Computed properties of Sr6Te5Se (C2/m)

Sr6Te5Se was derived from Sr6S5Se (C2/m) by replacing S by Te.

We optimised the atoms and lattice with plane-wave HSE06 in VASP, keeping the symmetry. We then ran rSCAN (VASP) on the result. For comparison we relaxed it with r2SCAN (VASP) and the machine-learned potential MACE-MPA-0.

Computing times, on virtual CPUs of a shared Intel Xeon server
Method | k-points | One run
HSE06 (VASP) | 2×2×2 | 5.7 min on 6 CPUs
r2SCAN (VASP) | 4×4×4 | 3.1 min on 6 CPUs
rSCAN (VASP) | 4×4×4 | 15 min on 2 CPUs
HSE12s (VASP) | 2×2×2 | 3.6 min on 8 CPUs
MACE-MPA-0 | n/a | under 1 s on 1 CPU
One run is the wall time to compute the 12-atom cell from scratch, at fixed geometry with those k-points, plus any analysis of its bands, orbitals and charges, which differs between methods. Semilocal runs correct the energies, forces and stresses of HSE06 (VASP) for a coarse k-mesh, and a single run's time leaves them out.

Spin-orbit coupling is left out of the properties listed below, though the crystal holds Te. The HSE06 k-mesh is coarse, which can put its gap about 0.05 eV off.

{"space_group": "C2/m (No. 12)", "abc_angstrom": [8.12, 14.064, 8.116], "angles": [90, 109.51, 90], "sites": [["Te", "2d", 0, 0.5, 0.5], ["Te", "4g", 0, 0.3335, 0], ["Te", "4h", 0, 0.1689, 0.5], ["Se", "2a", 0, 0, 0], ["Sr", "4i", 0.241, 0, 0.7551], ["Sr", "8j", 0.243, 0.1615, 0.2446]]}

Sr has 1 Se at 3.22 and 5 Te at 3.30 to 3.41 Å.

Property | Method and value
Band gap (eV) | HSE06 gives 2.52, r2SCAN gives 2.18, rSCAN gives 2.13
Formation energy (eV/atom) | HSE06 gives −1.992, r2SCAN gives −2.086, MACE-MPA-0 gives −1.811
Volume per atom (Å³) | HSE06 gives 36.40, r2SCAN gives 36.60, MACE-MPA-0 gives 36.78
Bulk modulus (GPa) | MACE-MPA-0 gives 35
Harmonic-mean hole mass (m_e) | r2SCAN gives 0.40

In HSE06 the gap is indirect; the valence edge is mainly Te p; the conduction edge is mainly Sr d.

At 0 K, MACE-MPA-0 finds no imaginary vibration at the zone centre.